Relaxed structures: PbTiO3

In PbTiO3, one O atom in 18 (1-fold site) was replaced by H, C or As. All runs used one cell of 30 atoms, in which the atoms and the lattice relaxed.

H substituting for O (1-fold site) in PbTiO3 (P4mm), 1 in 18, spin-polarized, relaxed in r2SCAN:
30
Lattice="-3.907 3.9167 4.1414 -3.907 -3.9167 4.1414 3.9082 0 8.2841" pbc="T T T"
O -1.968 -1.958 3.732
O -1.976 1.958 3.712
Pb 0.059 0.033 4.126
O 1.956 0.024 5.716
O -3.923 1.958 5.741
O -3.899 -1.958 5.783
Ti -1.953 -1.958 5.776
O -1.942 0.007 5.777
Ti -1.934 1.958 6.033
H -1.948 -1.958 7.717
O -1.937 1.958 7.837
Pb -3.848 -0.033 8.267
Pb -0.017 0.009 8.305
O -3.866 -1.958 9.832
O -0.023 -1.958 9.854
O -5.849 -0.007 9.918
O -1.951 -0.024 9.858
O 1.939 -0.009 9.899
O -3.904 1.958 9.859
O -0.007 1.958 9.869
Ti -1.957 1.958 10.176
Ti -1.943 -1.958 10.28
O -1.955 -1.958 12.037
O -1.941 1.958 11.965
Pb -3.924 -0.009 12.447
Pb -0.031 0.07 12.459
Pb -0.031 3.847 12.459
O -1.968 0.009 14.041
Ti -1.954 -1.958 14.348
Ti -1.979 1.958 14.342

H substituting for O (1-fold site) in PbTiO3 (P4mm), 1 in 18, spin-polarized, relaxed in PBEsol:
30
Lattice="-3.905 3.9123 4.0256 -3.905 -3.9123 4.0256 3.9084 0 8.0544" pbc="T T T"
O -1.979 -1.956 3.645
O -1.983 1.956 3.664
Pb 0.068 0.036 3.929
Ti -1.943 -1.956 5.594
O 1.957 0.022 5.574
O -3.918 1.956 5.605
O -3.893 -1.956 5.676
O -1.948 -0.005 5.667
Ti -1.933 1.956 5.831
H -1.969 -1.956 7.604
O -1.956 1.956 7.672
Pb -3.837 -0.036 7.955
Pb -0.023 0.01 8.007
O -3.871 -1.956 9.583
O -0.022 -1.956 9.567
O -1.948 -0.022 9.6
O -3.911 1.956 9.649
O -0.002 1.956 9.615
O -5.853 0.005 9.692
O 1.942 -0.003 9.658
Ti -1.958 1.956 9.854
Ti -1.942 -1.956 9.953
O -1.928 -1.956 11.727
O -1.926 1.956 11.678
Pb -3.928 -0.01 12.033
Pb -0.011 0.062 12.046
Pb -0.011 3.85 12.046
O -1.963 0.003 13.684
Ti -1.949 -1.956 13.919
Ti -1.971 1.956 13.86

H substituting for O (1-fold site) in PbTiO3 (P4mm), 1 in 18, spin-polarized, relaxed in r2SCAN+rVV10:
30
Lattice="-3.9096 3.9157 4.0485 -3.9096 -3.9157 4.0485 3.9102 0 8.0977" pbc="T T T"
O -1.974 -1.958 3.661
O -1.984 1.958 3.67
Pb 0.054 0.026 3.979
Ti -1.953 -1.958 5.647
O 1.958 0.023 5.597
O -3.922 1.958 5.629
O -3.899 -1.958 5.692
O -1.95 -0.001 5.682
Ti -1.937 1.958 5.874
H -1.96 -1.958 7.618
O -1.952 1.958 7.704
Pb -3.855 -0.026 8.027
Pb -0.02 0.012 8.067
O -3.875 -1.958 9.629
O -0.024 -1.958 9.624
O -1.951 -0.023 9.646
O -5.859 0.001 9.731
O 1.943 -0.004 9.696
O -3.914 1.958 9.684
O -0.004 1.958 9.664
Ti -1.96 1.958 9.918
Ti -1.946 -1.958 10.016
O -1.932 1.958 11.733
O -1.942 -1.958 11.785
Pb -3.929 -0.012 12.116
Pb -0.019 0.065 12.126
Pb -0.019 3.851 12.126
O -1.967 0.004 13.744
Ti -1.953 -1.958 14.003
Ti -1.977 1.958 13.961

H substituting for O (1-fold site) in PbTiO3 (P4mm), 1 in 18, spin-polarized, relaxed in HSE06 (doubtful):
30
Lattice="-3.8353 3.8733 4.4824 -3.8353 -3.8733 4.4824 3.8367 0 8.9662" pbc="T T T"
O -1.949 1.937 3.82
O -1.93 -1.937 3.973
Pb -3.847 0.07 4.647
Pb 0.015 0.051 4.621
Pb -3.847 3.804 4.647
O -1.904 0.109 6.105
O -3.86 -1.937 6.162
O 1.935 0.023 6.166
O -3.878 1.937 6.229
Ti -1.918 -1.937 6.376
Ti -1.905 1.937 6.665
H -1.901 -1.937 8.282
O -1.876 1.937 8.398
Pb -3.82 -0.051 9.104
Pb -0.002 -0.016 9.111
O -3.784 -1.937 10.646
O -5.739 -0.109 10.588
O -1.901 -0.023 10.649
O -3.808 1.937 10.594
O -0.001 1.937 10.59
O -0.004 -1.937 10.685
O 1.89 -0.026 10.681
Ti -1.913 1.937 11.058
Ti -1.907 -1.937 11.179
Ti 1.902 -1.937 11.197
O -1.907 1.937 12.777
O -1.942 -1.937 12.899
Pb -3.837 0.016 13.594
O -1.945 0.026 15.163
Ti -1.926 -1.937 15.554

C substituting for O (1-fold site) in PbTiO3 (P4mm), 1 in 18, spin-polarized, relaxed in r2SCAN:
30
Lattice="-3.8379 3.8379 4.5345 -3.8379 -3.8379 4.5345 3.8385 0 9.0696" pbc="T T T"
Pb -0.035 -0.013 0.096
O -1.868 -1.919 3.934
O -1.869 1.919 3.881
Pb -3.873 0.013 4.631
Pb 0.053 0.044 4.659
O -3.84 -1.919 6.171
O -1.922 0.008 6.189
O -3.841 1.919 6.199
O 1.915 -0.017 6.301
Ti -1.91 -1.919 6.527
Ti -1.926 1.919 6.692
O -1.942 1.919 8.436
C -1.912 -1.919 8.551
Pb -3.785 -0.044 9.194
Pb -0.016 -0.014 9.227
O -5.76 -0.008 10.724
O -3.827 1.919 10.736
O -3.859 -1.919 10.813
O -1.923 0.017 10.835
O 1.924 -0.004 10.755
O -0.007 1.919 10.787
O 0.02 -1.919 10.856
Ti -1.923 -1.919 11.234
Ti -1.929 1.919 11.272
O -1.952 -1.919 12.997
O -1.964 1.919 13.018
Pb -3.854 0.014 13.761
O -1.914 0.004 15.29
Ti -1.915 -1.919 15.748
Ti -1.908 1.919 15.795

C substituting for O (1-fold site) in PbTiO3 (P4mm), 1 in 18, spin-polarized, relaxed in PBEsol:
30
Lattice="-3.8493 3.8489 4.3333 -3.8493 -3.8489 4.3333 3.8472 0 8.6648" pbc="T T T"
O -1.868 -1.924 3.813
O -1.861 1.924 3.758
Pb 0.06 0.063 4.381
O -3.846 -1.924 5.914
O -1.926 0.01 5.934
O -3.85 1.924 5.93
O 1.918 -0.014 6.054
Ti -1.91 -1.924 6.189
Ti -1.933 1.924 6.364
O -1.952 1.924 8.127
C -1.919 -1.924 8.227
Pb -3.79 -0.063 8.714
Pb -0.025 -0.017 8.741
Pb 3.812 -0.013 8.684
O -5.775 -0.01 10.268
O 1.924 -0.006 10.289
O -3.837 1.924 10.28
O -0.016 1.924 10.327
O -3.87 -1.924 10.368
O 0.012 -1.924 10.409
O -1.931 0.014 10.387
Ti -1.927 -1.924 10.714
Ti -1.94 1.924 10.739
O -1.964 -1.924 12.513
O -1.982 1.924 12.504
Pb -0.037 0.013 13.018
Pb -3.875 0.017 13.075
O -1.926 0.006 14.622
Ti -1.925 -1.924 14.995
Ti -1.916 1.924 15.051

C substituting for O (1-fold site) in PbTiO3 (P4mm), 1 in 18, spin-polarized, relaxed in r2SCAN+rVV10:
30
Lattice="-3.8636 3.8648 4.2917 -3.8636 -3.8648 4.2917 3.8668 0 8.5863" pbc="T T T"
O -1.877 1.932 3.74
O -1.878 -1.932 3.784
Pb 0.048 0.046 4.331
O -3.86 -1.932 5.863
O -1.932 0.008 5.88
O -3.863 1.932 5.88
O 1.925 -0.015 6.002
Ti -1.921 -1.932 6.121
Ti -1.935 1.932 6.297
O -1.952 1.932 8.062
C -1.924 -1.932 8.159
Pb -3.816 -0.046 8.623
Pb -0.001 0.006 8.647
Pb 3.834 -0.016 8.594
O -5.796 -0.008 10.172
O 1.938 -0.005 10.202
O -3.853 1.932 10.185
O -0.01 1.932 10.238
O -3.883 -1.932 10.271
O 0.016 -1.932 10.316
O -1.938 0.015 10.293
Ti -1.926 -1.932 10.603
Ti -1.945 1.932 10.632
O -1.974 -1.932 12.411
O -1.98 1.932 12.399
Pb -3.865 -0.006 12.939
Pb -0.03 0.016 12.886
O -1.926 0.005 14.494
Ti -1.923 -1.932 14.856
Ti -1.921 1.932 14.9

C substituting for O (1-fold site) in PbTiO3 (P4mm), 1 in 18, spin-polarized, relaxed in HSE06:
30
Lattice="-3.8042 3.8033 4.7263 -3.8042 -3.8033 4.7263 3.8033 0 9.4519" pbc="T T T"
Pb -0.028 -0.009 0.171
O -1.856 -1.902 4.016
O -1.855 1.902 3.976
Pb -3.832 0.009 4.897
Pb 0.054 0.044 4.924
O -3.803 -1.902 6.426
O -1.906 0.004 6.449
O 1.898 -0.017 6.542
O -3.805 1.902 6.452
Ti -1.893 -1.902 6.854
Ti -1.912 1.902 7.002
O -1.935 1.902 8.72
C -1.9 -1.902 8.864
Pb -3.75 -0.044 9.651
Pb -0.027 -0.026 9.686
O -5.71 -0.004 11.175
O 1.907 -0.002 11.195
O -3.798 1.902 11.186
O -0.008 1.902 11.236
O -3.826 -1.902 11.252
O 0.018 -1.902 11.278
O -1.907 0.017 11.268
Ti -1.91 -1.902 11.734
Ti -1.91 1.902 11.772
O -1.92 -1.902 13.459
O -1.942 1.902 13.494
Pb -3.832 0.026 14.412
O -1.897 0.002 15.921
Ti -1.902 -1.902 16.442
Ti -1.888 1.902 16.479

As substituting for O (1-fold site) in PbTiO3 (P4mm), 1 in 18, spin-polarized, relaxed in r2SCAN (doubtful):
30
Lattice="-3.8162 3.8296 4.8414 -3.8162 -3.8296 4.8414 3.8533 0 9.7129" pbc="T T T"
Pb -0.112 -0.074 0.189
Ti -1.917 -1.915 2.472
O -1.76 1.915 4.122
O -1.881 -1.915 4.238
Pb 0.085 0.006 5.004
Pb -3.928 0.074 5.031
O -1.935 0.038 6.419
O -3.846 -1.915 6.472
Ti -1.922 -1.915 6.627
O -3.855 1.915 6.623
O 1.927 -0.03 6.774
Ti -1.882 1.915 7.085
Ti -5.713 -1.915 7.25
O -1.893 1.915 8.82
As -1.744 -1.915 9.008
Pb -3.731 -0.006 9.846
Pb 0.066 0.059 10.054
O -5.751 -0.038 11.261
O -3.785 1.915 11.356
O -3.794 -1.915 11.509
O -1.889 0.03 11.616
O 1.986 -0.009 11.63
O 0.072 -1.915 11.679
O 0.03 1.915 11.752
Ti -1.897 -1.915 12.087
Ti -1.925 1.915 12.136
O -1.934 -1.915 13.824
O -2.061 1.915 13.871
Pb -3.75 -0.059 14.896
O -1.83 0.009 16.472

As substituting for O (1-fold site) in PbTiO3 (P4mm), 1 in 18, spin-polarized, relaxed in PBEsol:
30
Lattice="-3.8154 3.8161 4.7589 -3.8154 -3.8161 4.7589 3.8288 0 9.5288" pbc="T T T"
Ti -1.919 -1.908 2.429
O -1.753 1.908 4.069
O -1.883 -1.908 4.204
Pb 0.079 0.022 4.886
O -3.859 -1.908 6.344
O -1.936 0.035 6.329
Ti -1.933 -1.908 6.46
O -3.854 1.908 6.522
O 1.917 -0.024 6.661
Ti -1.891 1.908 6.962
O -1.879 1.908 8.705
As -1.761 -1.908 8.852
Pb -3.736 -0.022 9.645
Pb 3.7 -0.079 9.68
Pb 0.046 0.057 9.833
O -5.752 -0.035 11.088
O -3.782 1.908 11.153
O -3.806 -1.908 11.317
O -1.898 0.024 11.42
O 1.962 -0.014 11.408
O 0.054 -1.908 11.496
O 0.01 1.908 11.53
Ti -1.911 -1.908 11.864
Ti -1.945 1.908 11.905
O -1.963 -1.908 13.616
O -2.067 1.908 13.652
Pb -0.116 0.079 14.439
Pb -3.769 -0.057 14.592
O -1.853 0.014 16.167
Ti -1.885 -1.908 16.636

As substituting for O (1-fold site) in PbTiO3 (P4mm), 1 in 18, spin-polarized, relaxed in r2SCAN+rVV10:
30
Lattice="-3.8175 3.8351 4.6995 -3.8175 -3.8351 4.6995 3.8573 0 9.4304" pbc="T T T"
Ti -1.924 -1.918 2.375
O -1.775 1.918 4.036
O -1.873 -1.918 4.15
Pb 0.093 -0.002 4.813
O -1.932 0.039 6.237
O -3.846 -1.918 6.294
Ti -1.931 -1.918 6.389
O -3.853 1.918 6.423
O 1.927 -0.03 6.612
Ti -1.874 1.918 6.862
O -1.878 1.918 8.611
As -1.745 -1.918 8.773
Pb -3.725 0.002 9.512
Pb 3.745 -0.081 9.561
Pb 0.065 0.079 9.708
O -5.749 -0.039 10.937
O -3.777 1.918 11.026
O -3.792 -1.918 11.191
O -1.891 0.03 11.311
O 1.987 -0.01 11.284
O 0.069 -1.918 11.38
O 0.027 1.918 11.401
Ti -1.893 -1.918 11.74
Ti -1.933 1.918 11.784
O -1.942 -1.918 13.492
O -2.049 1.918 13.529
Pb -0.073 0.081 14.26
Pb -3.752 -0.079 14.408
O -1.831 0.01 15.983
Ti -1.858 -1.918 16.447

As substituting for O (1-fold site) in PbTiO3 (P4mm), 1 in 18, spin-polarized, relaxed in HSE06:
30
Lattice="-3.7905 3.8029 5.0154 -3.7905 -3.8029 5.0154 3.8358 0 10.0687" pbc="T T T"
Pb -0.098 -0.053 0.263
Ti -1.894 -1.901 2.545
O -1.735 1.901 4.223
O -1.878 -1.901 4.274
Pb 0.075 0.003 5.253
Pb -3.888 0.053 5.279
O -3.808 -1.901 6.721
O -1.922 0.022 6.66
O -3.822 1.901 6.844
Ti -1.896 -1.901 6.977
O 1.919 -0.039 6.981
Ti -1.877 1.901 7.352
Ti -5.674 -1.901 7.544
O -1.902 1.901 9.056
As -1.722 -1.901 9.349
Pb -3.715 -0.003 10.268
Pb 0.07 0.055 10.493
O -5.713 -0.022 11.675
O -3.78 1.901 11.802
O -3.771 -1.901 11.897
O 0.078 -1.901 12.029
O -1.871 0.039 11.997
O 1.985 0 12.051
O 0.042 1.901 12.218
Ti -1.881 -1.901 12.504
Ti -1.898 1.901 12.593
O -1.89 -1.901 14.207
O -2.056 1.901 14.299
Pb -3.72 -0.055 15.508
O -1.806 0 17.066
